Crystal record: NbRu2Ir (Fm-3m)

This crystal was built from NbRu2Al (Fm-3m) by replacing Al by Ir.

How was it computed?
Structure relaxed by PBE in the program VASP. Relaxed separately: the machine-learned potential SevenNet-0.

Computing times, on virtual CPUs of a shared server
Method | k-points | One run
PBE (VASP) | 10×10×10 | not given
rSCAN (GPAW) | 10×10×10 | 2.2 min on 2 CPUs
SevenNet-0 | n/a | under 1 s on 1 CPU
One run is the wall time to compute the 4-atom cell from scratch, at fixed geometry with those k-points, plus any analysis of its bands, orbitals and charges, which differs between methods.

A machine-learned potential finds that this structure, once disturbed, distorts and gains at least 424 meV per atom. PBE: This metal's shear constants change too much with the k-mesh or smearing to give. The plasma energy is the unscreened one, from the bands' slopes on the Fermi surface, which was sampled on a fine grid of its own, and not on the k-mesh. It is not the plasmon's energy, which is shifted by transitions between bands. Among metals that have been measured, Drude fits to optical data mostly come within 10% of such values for simple and noble metals. They are up to about 40% lower for transition metals and their compounds, and lower still for strongly correlated ones. Spin-orbit coupling can matter with Ir: in tests on metals with 5d elements, it lowered the plasma energy by 5% typically and 17% at most. The product ρλ of resistivity and mean free path follows from the Fermi surface alone, which was sampled on a fine grid of its own, and not on the k-mesh. It assumes one mean free path λ for all electrons, and gives neither ρ nor λ by itself. The smaller it is, the less resistivity a thin film's or wire's surfaces add. As a guide to real films it is rough: among metals that have been measured, fits to resistivity against thickness match it for some, and are larger for most, at times tenfold. Spin-orbit coupling can matter with Ir: in tests on W and Pt, it raised ρλ by 10 to 25%.

Where are the atoms?
The crystal is cubic, Fm-3m (No. 225), with a = 6.243 Å. Its sites are Ir 4a (0, 0, 0); Nb 4b (0, 0, 1/2); Ru 8c (1/4, 1/4, 1/4).

What does the calculation predict?
Property | Method and value
Formation energy (eV/atom) | PBE gives 0.138, SevenNet-0 gives −0.252
Volume per atom (Å³) | PBE gives 15.21, SevenNet-0 gives 14.87
Drude plasma energy (mean over directions), in eV | PBE gives 5.93
Resistivity times mean free path, ρλ (mean over directions), in 10⁻¹⁶ Ω m² | PBE gives 5.25

It has no band gap in PBE, and the states at the Fermi level are mainly Ru d and Ir d.

What is known of its stability?
At 0 K, PBE finds it unstable against strain. In PBE it is unstable against its elements.